Relaxed structures: GaAl7As4Sb4

One point defect at a time was put into GaAl7As4Sb4: Al vacancy (site 2 of 3); Ga-on-As antisite (next to 3 Al and 1 Ga). The perfect cell has 32 atoms. Its lattice was held, and the atoms relaxed.

GaAl7As4Sb4 (R3), relaxed in r2SCAN (VASP):
{"group": "R3", "cell": {"a": 10.276, "c": 12.595}, "sites": [["Al", "3a", 0, 0, 0.647], ["Al", "9b", 0.0287, 0.7643, 0.1176], ["Al", "9b", 0.1129, 0.3861, 0.5561], ["As", "3a", 0, 0, 0.1385], ["As", "9b", 0.0166, 0.7585, 0.6208], ["Ga", "3a", 0, 0, 0.3317], ["Sb", "3a", 0, 0, 0.8549], ["Sb", "9b", 0.098, 0.4032, 0.0481]]}

GaAl7As4Sb4 (R3), relaxed in PBEsol (VASP):
{"group": "R3", "cell": {"a": 10.212, "c": 12.516}, "sites": [["Al", "3a", 0, 0, 0.6444], ["Al", "9b", 0.0244, 0.7621, 0.1185], ["Al", "9b", 0.114, 0.3844, 0.5567], ["As", "3a", 0, 0, 0.1343], ["As", "9b", 0.0102, 0.7554, 0.6223], ["Ga", "3a", 0, 0, 0.3296], ["Sb", "3a", 0, 0, 0.8549], ["Sb", "9b", 0.0989, 0.4031, 0.0481]]}

A neutral Al vacancy (site 2 of 3) in GaAl7As4Sb4 (R3), 32-atom cell, relaxed in r2SCAN (VASP):
{"group": "R3", "cell": {"a": 10.276, "c": 25.19}, "sites": [["Al", "3a", 0, 0, 0.8251], ["Al", "9b", 0.0464, 0.5988, 0.6128], ["Al", "9b", 0.0603, 0.7895, 0.4438], ["Al", "9b", 0.093, 0.4029, 0.2286], ["Al", "9b", 0.1073, 0.4021, 0.7255], ["As", "3a", 0, 0, 0.0701], ["As", "3a", 0, 0, 0.565], ["As", "9b", 0.0793, 0.3998, 0.9813], ["As", "9b", 0.0901, 0.4082, 0.4776], ["Ga", "3a", 0, 0, 0.167], ["Ga", "3a", 0, 0, 0.6633], ["Sb", "3a", 0, 0, 0.405], ["Sb", "3a", 0, 0, 0.9299], ["Sb", "9b", 0.0167, 0.7586, 0.6904], ["Sb", "9b", 0.0321, 0.7655, 0.1908]]}

A neutral Al vacancy (site 2 of 3) in GaAl7As4Sb4 (R3), 32-atom cell, relaxed in PBEsol (VASP):
{"group": "R3", "cell": {"a": 10.212, "c": 25.031}, "sites": [["Al", "3a", 0, 0, 0.1758], ["Al", "9b", 0.0205, 0.2636, 0.4365], ["Al", "9b", 0.034, 0.2635, 0.9409], ["Al", "9b", 0.1145, 0.7358, 0.7203], ["Al", "9b", 0.1273, 0.7295, 0.2226], ["As", "3a", 0, 0, 0.4386], ["As", "3a", 0, 0, 0.9321], ["As", "9b", 0.0076, 0.2555, 0.6837], ["As", "9b", 0.0091, 0.2559, 0.1879], ["Ga", "3a", 0, 0, 0.339], ["Ga", "3a", 0, 0, 0.8342], ["Sb", "3a", 0, 0, 0.0697], ["Sb", "3a", 0, 0, 0.6], ["Sb", "9b", 0.0937, 0.6838, 0.9761], ["Sb", "9b", 0.0983, 0.6991, 0.4763]]}

A neutral Ga-on-As antisite (next to 3 Al and 1 Ga) in GaAl7As4Sb4 (R3), 32-atom cell, relaxed in r2SCAN (VASP):
{"group": "R3", "cell": {"a": 10.276, "c": 25.19}, "sites": [["Al", "3a", 0, 0, 0.3211], ["Al", "3a", 0, 0, 0.8299], ["Al", "9b", 0.0448, 0.5998, 0.612], ["Al", "9b", 0.0513, 0.606, 0.11], ["Al", "9b", 0.09, 0.4022, 0.7271], ["Al", "9b", 0.0991, 0.4013, 0.2247], ["As", "3a", 0, 0, 0.5683], ["As", "9b", 0.0898, 0.415, 0.9763], ["As", "9b", 0.0977, 0.4112, 0.4794], ["Ga", "3a", 0, 0, 0.0595], ["Ga", "3a", 0, 0, 0.1633], ["Ga", "3a", 0, 0, 0.6654], ["Sb", "3a", 0, 0, 0.4259], ["Sb", "3a", 0, 0, 0.9403], ["Sb", "9b", 0.0259, 0.764, 0.1885], ["Sb", "9b", 0.0331, 0.7681, 0.6908]]}

A neutral Ga-on-As antisite (next to 3 Al and 1 Ga) in GaAl7As4Sb4 (R3), 32-atom cell, relaxed in PBEsol (VASP):
{"group": "R3", "cell": {"a": 10.212, "c": 25.031}, "sites": [["Al", "3a", 0, 0, 0.171], ["Al", "3a", 0, 0, 0.6806], ["Al", "9b", 0.0126, 0.2603, 0.9384], ["Al", "9b", 0.0288, 0.2635, 0.4418], ["Al", "9b", 0.1116, 0.7283, 0.2236], ["Al", "9b", 0.1143, 0.7389, 0.7208], ["As", "3a", 0, 0, 0.4335], ["As", "9b", 0.0153, 0.2536, 0.1869], ["As", "9b", 0.0862, 0.4184, 0.3558], ["Ga", "3a", 0, 0, 0.3352], ["Ga", "3a", 0, 0, 0.8389], ["Ga", "3a", 0, 0, 0.9426], ["Sb", "3a", 0, 0, 0.0597], ["Sb", "3a", 0, 0, 0.5743], ["Sb", "9b", 0.0973, 0.6914, 0.4782], ["Sb", "9b", 0.1035, 0.7049, 0.9759]]}
